Relaxed structures: NaLaHfTiO6

In NaLaHfTiO6, every Ti atom was replaced by Zr, Nb, Sn or Pb. Each began in the structure of NaLaHfTiO6, and the atoms and the lattice relaxed within its symmetry.

NaLaHfTiO6 (F-43m), unstable to distortion according to a learned potential, relaxed in PBE (VASP):
{"group": "F-43m", "cell": {"a": 8.003}, "sites": [["Hf", "4a", 0, 0, 0], ["La", "4c", 0.25, 0.25, 0.25], ["Na", "4d", 0.25, 0.25, 0.75], ["O", "24f", 0, 0, 0.2562], ["Ti", "4b", 0, 0, 0.5]]}

NaLaHfZrO6 (F-43m), unstable to distortion according to a learned potential, relaxed in r2SCAN (VASP):
{"group": "F-43m", "cell": {"a": 8.196}, "sites": [["Hf", "4a", 0, 0, 0], ["La", "4c", 0.25, 0.25, 0.25], ["Na", "4d", 0.25, 0.25, 0.75], ["O", "24f", 0, 0, 0.2487], ["Zr", "4b", 0, 0, 0.5]]}

NaLaHfZrO6 (F-43m), unstable to distortion according to a learned potential, relaxed in PBE (VASP):
{"group": "F-43m", "cell": {"a": 8.248}, "sites": [["Hf", "4a", 0, 0, 0], ["La", "4c", 0.25, 0.25, 0.25], ["Na", "4d", 0.25, 0.25, 0.75], ["O", "24f", 0, 0, 0.2489], ["Zr", "4b", 0, 0, 0.5]]}

NaLaHfNbO6 (F-43m), unstable to distortion according to a learned potential, relaxed in r2SCAN (VASP):
{"group": "F-43m", "cell": {"a": 8.078}, "sites": [["Hf", "4a", 0, 0, 0], ["La", "4c", 0.25, 0.25, 0.25], ["Na", "4d", 0.25, 0.25, 0.75], ["Nb", "4b", 0, 0, 0.5], ["O", "24f", 0, 0, 0.253]]}

NaLaHfNbO6 (F-43m), unstable to distortion according to a learned potential, relaxed in PBE (VASP):
{"group": "F-43m", "cell": {"a": 8.13}, "sites": [["Hf", "4a", 0, 0, 0], ["La", "4c", 0.25, 0.25, 0.25], ["Na", "4d", 0.25, 0.25, 0.75], ["Nb", "4b", 0, 0, 0.5], ["O", "24f", 0, 0, 0.2533]]}

NaLaHfSnO6 (F-43m), unstable to distortion according to a learned potential, relaxed in r2SCAN (VASP):
{"group": "F-43m", "cell": {"a": 8.105}, "sites": [["Hf", "4a", 0, 0, 0], ["La", "4c", 0.25, 0.25, 0.25], ["Na", "4d", 0.25, 0.25, 0.75], ["O", "24f", 0, 0, 0.2505], ["Sn", "4b", 0, 0, 0.5]]}

NaLaHfSnO6 (F-43m), unstable to distortion according to a learned potential, relaxed in PBE (VASP):
{"group": "F-43m", "cell": {"a": 8.175}, "sites": [["Hf", "4a", 0, 0, 0], ["La", "4c", 0.25, 0.25, 0.25], ["Na", "4d", 0.25, 0.25, 0.75], ["O", "24f", 0, 0, 0.2501], ["Sn", "4b", 0, 0, 0.5]]}

NaLaHfPbO6 (F-43m), unstable to distortion according to a learned potential, relaxed in PBE (VASP):
{"group": "F-43m", "cell": {"a": 8.339}, "sites": [["Hf", "4a", 0, 0, 0], ["La", "4c", 0.25, 0.25, 0.25], ["Na", "4d", 0.25, 0.25, 0.75], ["O", "24f", 0, 0, 0.2448], ["Pb", "4b", 0, 0, 0.5]]}

NaLaHfZrO6 (F-43m), held on the lattice of NaLaHfTiO6, relaxed in r2SCAN (VASP):
{"group": "F-43m", "cell": {"a": 7.947}, "sites": [["Hf", "4a", 0, 0, 0], ["La", "4c", 0.25, 0.25, 0.25], ["Na", "4d", 0.25, 0.25, 0.75], ["O", "24f", 0, 0, 0.2488], ["Zr", "4b", 0, 0, 0.5]]}

NaLaHfZrO6 (F-43m), held on the lattice of NaLaHfTiO6, relaxed in PBE (VASP):
{"group": "F-43m", "cell": {"a": 8.003}, "sites": [["Hf", "4a", 0, 0, 0], ["La", "4c", 0.25, 0.25, 0.25], ["Na", "4d", 0.25, 0.25, 0.75], ["O", "24f", 0, 0, 0.2491], ["Zr", "4b", 0, 0, 0.5]]}
